Relaxed structures: CaIn2SnO6

Biaxial strain was applied to CaIn2SnO6 in the (10-10) plane. Positive strain is tensile. The atoms and the rest of the lattice relaxed, so that the only stress is the imposed one.

CaIn2SnO6 (R3), relaxed in LDA (SIESTA):
{"group": "R3", "cell": {"a": 5.524, "c": 14.57}, "sites": [["Ca", "3a", 0, 0, 0.9993], ["In", "3a", 0, 0, 0.2178], ["In", "3a", 0, 0, 0.7218], ["O", "9b", 0.0123, 0.315, 0.1146], ["O", "9b", 0.0614, 0.6859, 0.276], ["Sn", "3a", 0, 0, 0.5107]]}

CaIn2SnO6 (R3), -0.75% biaxial strain in the (10-10) plane, relaxed in r2SCAN (our DFT code):
10
Lattice="-4.878 -2.7444 1.6106 -4.878 2.7447 1.6111 -4.8746 -0.0003 -3.2117" pbc="T T T"
Ca -4.884 -0.007 -3.203
O -8.059 1.014 -1.541
O -5.723 -0.863 -1.293
O -8.066 -1.831 -0.116
O -5.724 1.553 -0.106
In -11.473 -0.004 -0.001
Sn -7.137 0.001 0.008
In -4.085 0.004 -0.001
O -5.724 -0.675 1.413
O -8.062 0.809 1.671

CaIn2SnO6 (R3), -0.75% biaxial strain in the (10-10) plane, relaxed in PBEsol (our DFT code):
10
Lattice="-4.8711 -2.7445 1.6108 -4.8711 2.7448 1.6113 -4.8678 -0.0003 -3.2121" pbc="T T T"
Ca -4.873 -0.007 -3.204
O -8.055 1.024 -1.54
O -5.713 -0.857 -1.301
O -8.062 -1.836 -0.125
O -5.713 1.557 -0.096
In -11.448 -0.004 -0.001
Sn -7.13 0.001 0.009
In -4.074 0.004 -0.001
O -5.713 -0.685 1.412
O -8.058 0.802 1.68

CaIn2SnO6 (R3), -0.75% biaxial strain in the (10-10) plane, relaxed in LDA (SIESTA):
10
Lattice="-4.8212 -2.7414 1.6086 -4.8212 2.7416 1.609 -4.8184 -0.0002 -3.2091" pbc="T T T"
Ca -4.836 -0.006 -3.201
O -7.982 1.046 -1.542
O -5.647 -0.846 -1.303
O -7.988 -1.849 -0.145
O -5.648 1.553 -0.089
In -11.304 -0.004 -0.002
Sn -7.081 0.001 0.008
In -4.016 0.004 -0.001
O -5.647 -0.689 1.403
O -7.986 0.791 1.699

CaIn2SnO6 (R3), +0.75% biaxial strain in the (10-10) plane, relaxed in r2SCAN (our DFT code):
10
Lattice="-4.9493 -2.7862 1.5824 -4.9493 2.7859 1.5817 -4.9531 0.0004 -3.1757" pbc="T T T"
O -8.183 1.03 -1.532
O -5.815 -0.884 -1.293
O -8.176 -1.851 -0.12
O -5.815 1.56 -0.116
In -11.658 0.004 -0.001
Sn -7.234 0 -0.009
In -4.158 -0.004 0
O -5.814 -0.689 1.392
Ca -4.947 -2.78 1.574
O -8.18 0.828 1.635

CaIn2SnO6 (R3), +0.75% biaxial strain in the (10-10) plane, relaxed in PBEsol (our DFT code):
10
Lattice="-4.9424 -2.7863 1.5823 -4.9424 2.7859 1.5817 -4.9461 0.0003 -3.1754" pbc="T T T"
O -8.179 1.041 -1.531
O -5.804 -0.878 -1.3
O -8.172 -1.855 -0.13
O -5.804 1.563 -0.106
In -11.634 0.004 0
Sn -7.227 0 -0.009
In -4.147 -0.004 0
O -5.803 -0.699 1.39
O -8.175 0.822 1.644
Ca -9.878 0.006 3.156

CaIn2SnO6 (R3), +0.75% biaxial strain in the (10-10) plane, relaxed in LDA (SIESTA):
10
Lattice="-4.892 -2.7831 1.5808 -4.892 2.7828 1.5802 -4.8952 0.0003 -3.1708" pbc="T T T"
O -8.105 1.065 -1.53
O -5.738 -0.869 -1.3
O -8.098 -1.867 -0.149
O -5.737 1.558 -0.097
In -11.488 0.004 0.001
Sn -7.177 -0.001 -0.009
In -4.091 -0.004 0.001
O -5.737 -0.706 1.383
Ca -4.895 -2.777 1.573
O -8.101 0.813 1.665

CaIn2SnO6 (R3), +1.5% biaxial strain in the (10-10) plane, relaxed in r2SCAN (our DFT code):
10
Lattice="-4.9848 -2.8072 1.5681 -4.9848 2.8064 1.5667 -4.9927 0.0008 -3.1596" pbc="T T T"
O -8.244 1.037 -1.529
O -5.861 -0.893 -1.294
O -8.231 -1.861 -0.123
O -5.861 1.564 -0.122
In -11.751 0.008 -0.002
Sn -7.282 -0.001 -0.019
In -4.194 -0.007 0.001
O -5.858 -0.695 1.381
O -8.238 0.836 1.617
Ca -9.963 0.011 3.118

CaIn2SnO6 (R3), +1.5% biaxial strain in the (10-10) plane, relaxed in PBEsol (our DFT code):
10
Lattice="-4.9778 -2.8072 1.568 -4.9778 2.8065 1.5666 -4.9856 0.0008 -3.159" pbc="T T T"
O -8.24 1.048 -1.528
O -5.85 -0.888 -1.301
O -8.227 -1.865 -0.133
O -5.85 1.568 -0.112
In -11.727 0.008 -0.002
Sn -7.275 0 -0.019
In -4.183 -0.008 0.001
O -5.847 -0.706 1.379
O -8.234 0.831 1.626
Ca -9.944 0.011 3.118

CaIn2SnO6 (R3), +1.5% biaxial strain in the (10-10) plane, relaxed in LDA (SIESTA):
10
Lattice="-4.9273 -2.804 1.5667 -4.9273 2.8033 1.5656 -4.934 0.0006 -3.1534" pbc="T T T"
O -8.166 1.074 -1.527
O -5.782 -0.88 -1.3
O -8.154 -1.876 -0.151
O -5.782 1.562 -0.101
In -11.58 0.007 0
Sn -7.225 -0.001 -0.018
In -4.128 -0.008 0.001
O -5.781 -0.714 1.372
Ca -4.924 -2.793 1.551
O -8.158 0.823 1.647

CaIn2SnO6 (R3), +1.5% biaxial strain in the (10-10) plane, other dimensions held, relaxed in r2SCAN (our DFT code):
10
Lattice="-4.9874 -2.8068 1.5965 -4.9874 2.8068 1.5965 -4.9874 0 -3.1931" pbc="T T T"
O -8.239 1.033 -1.536
O -5.861 -0.891 -1.293
O -8.232 -1.864 -0.111
O -5.862 1.569 -0.115
In -11.748 0.005 0.009
Sn -7.283 0 -0.004
In -4.19 -0.004 0.004
O -5.861 -0.688 1.406
Ca -4.986 -2.8 1.588
O -8.239 0.835 1.649

CaIn2SnO6 (R3), +1.5% biaxial strain in the (10-10) plane, other dimensions held, relaxed in PBEsol (our DFT code):
10
Lattice="-4.9804 -2.8068 1.5966 -4.9804 2.8068 1.5966 -4.9804 0 -3.1932" pbc="T T T"
O -8.235 1.044 -1.536
O -5.85 -0.885 -1.301
O -8.227 -1.869 -0.121
O -5.851 1.573 -0.105
In -11.724 0.005 0.009
Sn -7.276 0 -0.004
In -4.18 -0.004 0.003
O -5.85 -0.699 1.405
O -8.234 0.83 1.658
Ca -9.955 0.006 3.185

CaIn2SnO6 (R3), +1.5% biaxial strain in the (10-10) plane, other dimensions held, relaxed in LDA (SIESTA):
10
Lattice="-4.9295 -2.8037 1.5948 -4.9295 2.8037 1.5948 -4.9295 0 -3.1895" pbc="T T T"
O -8.161 1.068 -1.537
O -5.783 -0.876 -1.302
O -8.154 -1.881 -0.14
O -5.783 1.568 -0.096
In -11.577 0.004 0.008
Sn -7.226 0 -0.004
In -4.125 -0.004 0.003
O -5.783 -0.706 1.397
Ca -4.931 -2.798 1.587
O -8.159 0.821 1.678
